Relaxed structures: BaRuO3

In BaRuO3, every Ba atom was replaced by Ca, Sr or Pb. Each began in the structure of BaRuO3, and the atoms and the lattice relaxed within its symmetry.

BaRuO3 (P63/mmc), relaxed in r2SCAN (VASP):
{"group": "P6_3/mmc", "cell": {"a": 5.72, "c": 14.01}, "sites": [["Ba", "2b", 0, 0, 0.25], ["Ba", "4f", "1/3", "2/3", 0.0891], ["O", "6h", 0.0207, 0.5103, 0.75], ["O", "12k", 0.165, 0.33, 0.5807], ["Ru", "2a", 0, 0, 0], ["Ru", "4f", "1/3", "2/3", 0.6599]]}

BaRuO3 (P63/mmc), relaxed in PBEsol (VASP):
{"group": "P6_3/mmc", "cell": {"a": 5.665, "c": 13.935}, "sites": [["Ba", "2b", 0, 0, 0.25], ["Ba", "4f", "1/3", "2/3", 0.0889], ["O", "6h", 0.0197, 0.5099, 0.75], ["O", "12k", 0.1648, 0.3296, 0.5807], ["Ru", "2a", 0, 0, 0], ["Ru", "4f", "1/3", "2/3", 0.6595]]}

CaRuO3 (P63/mmc), unstable to distortion according to a learned potential, relaxed in PBEsol (VASP):
{"group": "P6_3/mmc", "cell": {"a": 5.475, "c": 13.553}, "sites": [["Ca", "2b", 0, 0, 0.25], ["Ca", "4f", "1/3", "2/3", 0.1152], ["O", "6h", 0.0055, 0.5027, 0.25], ["O", "12k", 0.1603, 0.3205, 0.5874], ["Ru", "2a", 0, 0, 0], ["Ru", "4f", "1/3", "2/3", 0.66]]}

SrRuO3 (P63/mmc), unstable to distortion according to a learned potential, relaxed in PBEsol (VASP):
{"group": "P6_3/mmc", "cell": {"a": 5.545, "c": 13.729}, "sites": [["O", "6h", 0.0053, 0.5027, 0.75], ["O", "12k", 0.1639, 0.3277, 0.5827], ["Ru", "2a", 0, 0, 0], ["Ru", "4f", "1/3", "2/3", 0.6605], ["Sr", "2b", 0, 0, 0.25], ["Sr", "4f", "1/3", "2/3", 0.0942]]}

PbRuO3 (P63/mmc), unstable to distortion according to a learned potential, relaxed in r2SCAN (VASP):
{"group": "P6_3/mmc", "cell": {"a": 5.643, "c": 13.712}, "sites": [["O", "6h", 0.0076, 0.5038, 0.75], ["O", "12k", 0.1624, 0.3247, 0.5841], ["Pb", "2b", 0, 0, 0.25], ["Pb", "4f", "1/3", "2/3", 0.1027], ["Ru", "2a", 0, 0, 0], ["Ru", "4f", "1/3", "2/3", 0.6593]]}

PbRuO3 (P63/mmc), unstable to distortion according to a learned potential, relaxed in PBEsol (VASP):
{"group": "P6_3/mmc", "cell": {"a": 5.606, "c": 13.658}, "sites": [["O", "6h", 0.0094, 0.5047, 0.75], ["O", "12k", 0.162, 0.3241, 0.5841], ["Pb", "2b", 0, 0, 0.25], ["Pb", "4f", "1/3", "2/3", 0.1025], ["Ru", "2a", 0, 0, 0], ["Ru", "4f", "1/3", "2/3", 0.6585]]}

PbRuO3 (P63/mmc), held on the lattice of BaRuO3, spin-polarized, relaxed in PBEsol (VASP) (doubtful):
{"group": "P6_3/mmc", "cell": {"a": 5.665, "c": 13.935}, "sites": [["O", "6h", 0.0182, 0.5091, 0.75], ["O", "12k", 0.1648, 0.3296, 0.5805], ["Pb", "2b", 0, 0, 0.25], ["Pb", "4f", "1/3", "2/3", 0.0869], ["Ru", "2a", 0, 0, 0], ["Ru", "4f", "1/3", "2/3", 0.6607]]}
